Relaxed structures: LiCu3In2

The amount of Ag in LiCu3In2 was varied, by putting it in place of one Cu atom (site 1 of 4) in cells of 36 and 12 atoms. In each cell the atoms and the lattice relaxed.

Ag substituting for Cu (site 1 of 4) in LiCu3In2 (P-3m1), 5.56% Ag, relaxed in PBE (VASP):
{"group": "P31m", "cell": {"a": 7.415, "c": 14.494}, "sites": [["Ag", "1a", 0, 0, 0.341], ["Cu", "1a", 0, 0, 0.1649], ["Cu", "1a", 0, 0, 0.5106], ["Cu", "1a", 0, 0, 0.6694], ["Cu", "1a", 0, 0, 0.8331], ["Cu", "1a", 0, 0, 0.9989], ["Cu", "2b", "1/3", "2/3", 0.1665], ["Cu", "2b", "1/3", "2/3", 0.3361], ["Cu", "2b", "1/3", "2/3", 0.4998], ["Cu", "2b", "1/3", "2/3", 0.6627], ["Cu", "2b", "1/3", "2/3", 0.8301], ["Cu", "2b", "1/3", "2/3", 0.9983], ["In", "3c", 0, 0.3338, 0.9142], ["In", "3c", 0, 0.3432, 0.2561], ["In", "3c", 0, 0.6654, 0.738], ["In", "3c", 0, 0.667, 0.0821], ["Li", "3c", 0, 0.3334, 0.5839], ["Li", "3c", 0, 0.6599, 0.424]]}

Ag substituting for Cu (site 1 of 4) in LiCu3In2 (P-3m1), 16.7% Ag, relaxed in PBE (VASP):
12
Lattice="4.2563 0 0 -2.1281 3.6861 0 0 0 14.8999" pbc="T T T"
Cu 0 0 0.071
In 0 2.457 1.326
Cu 0 0 2.53
In 2.128 1.229 3.889
Cu 0 0 4.956
Li 0 2.457 6.114
Cu 0 0 7.3
Li 2.128 1.229 8.415
Ag 0 0 9.824
In 0 2.457 11.279
Cu 0 0 12.509
In 2.128 1.229 13.736
